Relaxed structures: Ni3AuC

In Ni3AuC, a fraction x of the Au atoms was replaced by Ag. Every composition used one cell of 15 atoms with 3 of these sites, and the atoms and the lattice relaxed.

Ni3AuC (R-3m), spin-polarized, relaxed in PBEsol (VASP):
{"group": "R-3m", "cell": {"a": 5.361, "c": 6.564}, "sites": [["Au", "3a", 0, 0, 0], ["C", "3b", 0, 0, 0.5], ["Ni", "9e", 0, 0.5, 0]]}

Ni3AuC (started in R-3m), spin-polarized, relaxed in optPBE-vdW (VASP):
{"group": "Pm-3m", "cell": {"a": 3.863}, "sites": [["Au", "1a", 0, 0, 0], ["C", "1b", 0.5, 0.5, 0.5], ["Ni", "3c", 0, 0.5, 0.5]]}

Ni3AuC (R-3m), spin-polarized, relaxed in r2SCAN (VASP) (doubtful):
{"group": "R-3m", "cell": {"a": 5.394, "c": 6.604}, "sites": [["Au", "3a", 0, 0, 0], ["C", "3b", 0, 0, 0.5], ["Ni", "9e", 0, 0.5, 0]]}

Ni9AgAu2C3 (P-3m1), spin-polarized, relaxed in optPBE-vdW (VASP):
{"group": "P-3m1", "cell": {"a": 5.456, "c": 6.69}, "sites": [["Ag", "1a", 0, 0, 0], ["Au", "2d", "1/3", "2/3", 0.3303], ["C", "1b", 0, 0, 0.5], ["C", "2d", "1/3", "2/3", 0.8341], ["Ni", "3e", 0, 0.5, 0], ["Ni", "6i", 0.1673, 0.3346, 0.6654]]}

Ni9AgAu2C3 (P-3m1), spin-polarized, relaxed in r2SCAN (VASP) (doubtful):
{"group": "P-3m1", "cell": {"a": 5.389, "c": 6.603}, "sites": [["Ag", "1a", 0, 0, 0], ["Au", "2d", "1/3", "2/3", 0.33], ["C", "1b", 0, 0, 0.5], ["C", "2d", "1/3", "2/3", 0.8341], ["Ni", "3e", 0, 0.5, 0], ["Ni", "6i", 0.1674, 0.3348, 0.6652]]}

Ni9Ag2AuC3 (P-3m1), spin-polarized, relaxed in optPBE-vdW (VASP):
{"group": "P-3m1", "cell": {"a": 5.452, "c": 6.685}, "sites": [["Ag", "2d", "1/3", "2/3", 0.3355], ["Au", "1a", 0, 0, 0], ["C", "1b", 0, 0, 0.5], ["C", "2d", "1/3", "2/3", 0.8325], ["Ni", "3e", 0, 0.5, 0], ["Ni", "6i", 0.1662, 0.3324, 0.6675]]}

Ni9Ag2AuC3 (P-3m1), spin-polarized, relaxed in r2SCAN (VASP) (doubtful):
{"group": "P-3m1", "cell": {"a": 5.385, "c": 6.596}, "sites": [["Ag", "2d", "1/3", "2/3", 0.3359], ["Au", "1a", 0, 0, 0], ["C", "1b", 0, 0, 0.5], ["C", "2d", "1/3", "2/3", 0.8324], ["Ni", "3e", 0, 0.5, 0], ["Ni", "6i", 0.1661, 0.3322, 0.6678]]}

Ni3AgC (Pm-3m), spin-polarized, relaxed in PBEsol (VASP):
{"group": "Pm-3m", "cell": {"a": 3.781}, "sites": [["Ag", "1a", 0, 0, 0], ["C", "1b", 0.5, 0.5, 0.5], ["Ni", "3c", 0, 0.5, 0.5]]}

Ni3AgC (started in Pm-3m), spin-polarized, relaxed in optPBE-vdW (VASP):
{"group": "R-3m", "cell": {"a": 5.448, "c": 6.677}, "sites": [["Ag", "3a", 0, 0, 0], ["C", "3b", 0, 0, 0.5], ["Ni", "9e", 0, 0.5, 0]]}

Ni3AgC (started in Pm-3m), spin-polarized, relaxed in r2SCAN (VASP) (doubtful):
{"group": "R-3m", "cell": {"a": 5.381, "c": 6.587}, "sites": [["Ag", "3a", 0, 0, 0], ["C", "3b", 0, 0, 0.5], ["Ni", "9e", 0, 0.5, 0]]}
